Relaxed structures: WPd3Cu2

In WPd3Cu2, one Cu atom in 8 was replaced by Co or Ag. All runs used one cell of 24 atoms, in which the atoms and the lattice relaxed.

WPd3Cu2 (P4/mmm), relaxed in HSE06:
{"group": "P4/mmm", "cell": {"a": 2.773, "c": 10.894}, "sites": [["Cu", "2g", 0, 0, 0.3418], ["Pd", "1d", 0.5, 0.5, 0.5], ["Pd", "2h", 0.5, 0.5, 0.1752], ["W", "1a", 0, 0, 0]]}

Co substituting for Cu in WPd3Cu2 (P4/mmm), 1 in 8, spin-polarized, relaxed in r2SCAN:
{"group": "I4mm", "cell": {"a": 5.533, "c": 21.736}, "sites": [["Co", "2a", 0, 0, 0.1725], ["Cu", "2a", 0, 0, 0.3285], ["Cu", "2a", 0, 0, 0.671], ["Cu", "2a", 0, 0, 0.8289], ["Cu", "4b", 0, 0.5, 0.1713], ["Cu", "4b", 0, 0.5, 0.3287], ["Pd", "8c", 0.2493, 0.2493, 0.0891], ["Pd", "8c", 0.2495, 0.2495, 0.7499], ["Pd", "8c", 0.25, 0.25, 0.4109], ["W", "2a", 0, 0, 0.4995], ["W", "2a", 0, 0, 0.9996], ["W", "4b", 0, 0.5, 0.0002]]}

Co substituting for Cu in WPd3Cu2 (P4/mmm), 1 in 8, spin-polarized, relaxed in PBEsol:
{"group": "I4mm", "cell": {"a": 5.481, "c": 21.741}, "sites": [["Co", "2a", 0, 0, 0.1728], ["Cu", "2a", 0, 0, 0.3288], ["Cu", "2a", 0, 0, 0.6707], ["Cu", "2a", 0, 0, 0.8291], ["Cu", "4b", 0, 0.5, 0.171], ["Cu", "4b", 0, 0.5, 0.3289], ["Pd", "8c", 0.2486, 0.2486, 0.089], ["Pd", "8c", 0.2499, 0.2499, 0.4111], ["Pd", "8c", 0.25, 0.25, 0.2497], ["W", "2a", 0, 0, 0.4992], ["W", "2a", 0, 0, 0.9995], ["W", "4b", 0, 0.5, 0.0004]]}

Co substituting for Cu in WPd3Cu2 (P4/mmm), 1 in 8, spin-polarized, relaxed in HSE06:
{"group": "I4mm", "cell": {"a": 5.545, "c": 21.851}, "sites": [["Co", "2a", 0, 0, 0.1734], ["Cu", "2a", 0, 0, 0.329], ["Cu", "2a", 0, 0, 0.6702], ["Cu", "2a", 0, 0, 0.8298], ["Cu", "4b", 0, 0.5, 0.1706], ["Cu", "4b", 0, 0.5, 0.3293], ["Pd", "8c", 0.2489, 0.2489, 0.7496], ["Pd", "8c", 0.2497, 0.2497, 0.0877], ["Pd", "8c", 0.25, 0.25, 0.4122], ["W", "2a", 0, 0, 0.4995], ["W", "2a", 0, 0, 0.9998], ["W", "4b", 0, 0.5, 0]]}

Ag substituting for Cu in WPd3Cu2 (P4/mmm), 1 in 8, relaxed in r2SCAN:
{"group": "I4mm", "cell": {"a": 5.532, "c": 22.112}, "sites": [["Ag", "2a", 0, 0, 0.1707], ["Cu", "2a", 0, 0, 0.3293], ["Cu", "2a", 0, 0, 0.6713], ["Cu", "2a", 0, 0, 0.8309], ["Cu", "4b", 0, 0.5, 0.1718], ["Cu", "4b", 0, 0.5, 0.3301], ["Pd", "8c", 0.2463, 0.2463, 0.7531], ["Pd", "8c", 0.2469, 0.2469, 0.5858], ["Pd", "8c", 0.2499, 0.2499, 0.4111], ["W", "2a", 0, 0, 0.4981], ["W", "2a", 0, 0, 0.999], ["W", "4b", 0, 0.5, 0.4986]]}

Ag substituting for Cu in WPd3Cu2 (P4/mmm), 1 in 8, relaxed in PBEsol:
{"group": "I4mm", "cell": {"a": 5.508, "c": 21.912}, "sites": [["Ag", "2a", 0, 0, 0.1707], ["Cu", "2a", 0, 0, 0.3293], ["Cu", "2a", 0, 0, 0.6712], ["Cu", "2a", 0, 0, 0.8309], ["Cu", "4b", 0, 0.5, 0.1716], ["Cu", "4b", 0, 0.5, 0.3301], ["Pd", "8c", 0.2464, 0.2464, 0.7529], ["Pd", "8c", 0.247, 0.247, 0.5858], ["Pd", "8c", 0.2499, 0.2499, 0.4112], ["W", "2a", 0, 0, 0.4982], ["W", "2a", 0, 0, 0.9991], ["W", "4b", 0, 0.5, 0.4987]]}

Ag substituting for Cu in WPd3Cu2 (P4/mmm), 1 in 8, relaxed in HSE06:
{"group": "I4mm", "cell": {"a": 5.539, "c": 22.239}, "sites": [["Ag", "2a", 0, 0, 0.1702], ["Cu", "2a", 0, 0, 0.3299], ["Cu", "2a", 0, 0, 0.6708], ["Cu", "2a", 0, 0, 0.8313], ["Cu", "4b", 0, 0.5, 0.1713], ["Cu", "4b", 0, 0.5, 0.3305], ["Pd", "8c", 0.2467, 0.2467, 0.753], ["Pd", "8c", 0.2473, 0.2473, 0.5844], ["Pd", "8c", 0.25, 0.25, 0.4125], ["W", "2a", 0, 0, 0.4981], ["W", "2a", 0, 0, 0.999], ["W", "4b", 0, 0.5, 0.4987]]}
